Relaxed structures: Sb2SeTe2

One point defect at a time was put into Sb2SeTe2: Sb-on-Te antisite (3-fold site); Te interstitial. The perfect cell has 35 atoms. Its lattice was held, and the atoms relaxed.

A neutral Sb-on-Te antisite (3-fold site) in Sb2SeTe2 (R3m), 35-atom cell, relaxed in PBE+D3(BJ) (VASP):
{"group": "R3", "cell": {"a": 11.094, "c": 29.093}, "sites": [["Sb", "3a", 0, 0, 0.3991], ["Sb", "3a", 0, 0, 0.5955], ["Sb", "3a", 0, 0, 0.8], ["Sb", "9b", 0.0441, 0.8085, 0.2637], ["Sb", "9b", 0.0472, 0.8092, 0.0658], ["Sb", "9b", 0.1438, 0.4251, 0.5958], ["Sb", "9b", 0.1482, 0.4348, 0.4056], ["Se", "3a", 0, 0, 0.2114], ["Se", "9b", 0.0486, 0.8112, 0.8776], ["Se", "9b", 0.1427, 0.4304, 0.2116], ["Te", "3a", 0, 0, 0.9964], ["Te", "9b", 0.0453, 0.8089, 0.46], ["Te", "9b", 0.0471, 0.8097, 0.6633], ["Te", "9b", 0.1417, 0.4279, 0.9957], ["Te", "9b", 0.1441, 0.4306, 0.7935]]}

A neutral Te interstitial in Sb2SeTe2 (R3m), 35-atom cell, relaxed in PBE+D3(BJ) (VASP):
36
Lattice="-2.0966 -10.8944 0 -8.3865 7.2629 0 -2.0966 6.0524 -9.6977" pbc="T T T"
Te -10.523 6.149 -9.675
Te -12.493 2.764 -9.642
Sb -6.221 1.151 -7.902
Sb -4.027 4.87 -7.872
Sb -6.428 8.23 -7.864
Sb -10.481 1.158 -7.797
Sb -8.465 4.814 -7.746
Sb -4.218 -2.341 -7.561
Sb -10.501 8.462 -7.616
Te -8.346 -0.279 -6.3
Te -6.137 3.63 -6.315
Te -6.362 -3.693 -6.042
Te -10.49 3.592 -5.973
Te -2.065 3.671 -5.996
Te -4.256 0.109 -5.893
Te -8.418 7.185 -5.944
Te -8.686 1.521 -3.799
Se -7.485 3.773 -3.702
Se -4.285 -4.988 -3.485
Se -6.2 -1.275 -3.53
Se -10.53 -1.228 -3.473
Se -2.116 -1.193 -3.522
Se -4.175 2.35 -3.48
Se -6.24 6.327 -3.395
Sb -4.178 -2.538 -2.085
Sb -2.179 1.181 -2.061
Sb -6.399 -6.073 -1.968
Sb -8.347 -2.243 -1.985
Sb -6.258 1.081 -2.008
Sb -2.389 -6.188 -1.832
Sb -8.471 5.256 -1.797
Te -4.2 -0.199 -0.174
Te -6.274 -3.656 -0.097
Te -2.013 -3.667 -0.122
Te -4.374 -7.408 0
Te -6.397 3.589 -0.048
